Computed properties of Fe2PSe5 (Imma)

Fe2PSe5 was modelled from Fe2PO5 (C2/c) by replacing O by Se.

The geometry is from PBEsol (Quantum ESPRESSO, 40 Ry cutoff) under symmetry constraints.

Computing times, on virtual CPUs of a shared AMD EPYC server
Method | k-points | One run
PBEsol (Quantum ESPRESSO) | 5×5×5 | 4.5 min on 16 CPUs
r2SCAN (VASP) | 5×5×5 | not given
One run is the wall time to compute the 16-atom cell from scratch, at fixed geometry with those k-points, plus any analysis of its bands, orbitals and charges, which differs between methods.

To within 0.02 Å, the relaxed crystal has the higher symmetry I41/amd. A machine-learned potential finds that this structure, once disturbed, distorts and gains at least 92 meV per atom. In a test of crystals so near a higher symmetry, about one in twenty had stopped over 1 meV per atom short of its minimum. The formation energy's elemental references include orthorhombic P. The density of states is a broadened average over interpolated bands, and can be 20% or more from the value at the Fermi level itself. Bulk Fe2PSe5 was computed with one antiparallel order, which can lower its symmetry. At its relaxed geometry under PBEsol, the parallel order ends about 65 meV per magnetic atom higher, and no other order was tried.

Property | PBEsol
Formation energy (eV/atom) | 0.064
Volume per atom (Å³) | 22.02
Density of states within 0.4 eV of E_F (states/eV per atom) | 0.84

It has no band gap in PBEsol, and the states at the Fermi level are mainly Fe d.

In PBEsol it is unstable against its elements.

{"space_group": "Imma (No. 74)", "abc_angstrom": [6.665, 6.665, 15.861], "angles": [90, 90, 90], "sites": [["Se", "4e", 0, 0.25, 0.3751], ["Se", "8h", 0, 0.5039, 0.2284], ["Se", "8i", 0.2461, 0.75, 0.0217], ["P", "4e", 0, 0.75, 0.1251], ["Fe", "4c", 0.25, 0.25, 0.25], ["Fe", "4b", 0, 0, 0.5]]}